Relaxed structures: Ni3AuSn2

The Sn and Au atoms of Ni3AuSn2 were arranged in different patterns on the sites that they share. All patterns used one cell of 12 atoms with 6 of these sites, and the atoms and the lattice relaxed.

Ni3AuSn2 (P6/mmm), P6/mmm order with 67% unlike pairs, relaxed in r2SCAN (VASP):
{"group": "P6/mmm", "cell": {"a": 5.233, "c": 4.216}, "sites": [["Au", "1a", 0, 0, 0], ["Ni", "3f", 0, 0.5, 0], ["Sn", "2d", "1/3", "2/3", 0.5]]}

Ni3AuSn2 (P6/mmm), P6/mmm order with 67% unlike pairs, relaxed in PBEsol (VASP):
{"group": "P6/mmm", "cell": {"a": 5.196, "c": 4.202}, "sites": [["Au", "1a", 0, 0, 0], ["Ni", "3f", 0, 0.5, 0], ["Sn", "2d", "1/3", "2/3", 0.5]]}

Ni3AuSn2 (P63/mmc), relaxed in PBEsol (VASP):
{"group": "P6_3/mmc", "cell": {"a": 5.077, "c": 8.725}, "sites": [["Au", "2c", "1/3", "2/3", 0.25], ["Ni", "6g", 0, 0.5, 0], ["Sn", "2a", 0, 0, 0], ["Sn", "2d", "1/3", "2/3", 0.75]]}

Ni3AuSn2 (P3m1), relaxed in PBEsol (VASP):
{"group": "P3m1", "cell": {"a": 5.139, "c": 8.531}, "sites": [["Au", "1a", 0, 0, 0.5204], ["Au", "1b", "1/3", "2/3", 0.7478], ["Ni", "3d", 0.001, 0.5005, 0.4977], ["Ni", "3d", 0.5004, 0.0008, 0.003], ["Sn", "1a", 0, 0, 0.9792], ["Sn", "1b", "1/3", "2/3", 0.2519], ["Sn", "1c", "2/3", "1/3", 0.2523], ["Sn", "1c", "2/3", "1/3", 0.7461]]}

Ni3AuSn2 (P6/mmm), P6/mmm order with 33% unlike pairs, relaxed in r2SCAN (VASP):
{"group": "P6/mmm", "cell": {"a": 5.143, "c": 8.659}, "sites": [["Au", "2d", "1/3", "2/3", 0.5], ["Ni", "6i", 0, 0.5, 0.2434], ["Sn", "2c", "1/3", "2/3", 0], ["Sn", "2e", 0, 0, 0.2817]]}

Ni3AuSn2 (P6/mmm), P6/mmm order with 33% unlike pairs, relaxed in PBEsol (VASP):
{"group": "P6/mmm", "cell": {"a": 5.111, "c": 8.596}, "sites": [["Au", "2d", "1/3", "2/3", 0.5], ["Ni", "6i", 0, 0.5, 0.2438], ["Sn", "2c", "1/3", "2/3", 0], ["Sn", "2e", 0, 0, 0.2906]]}
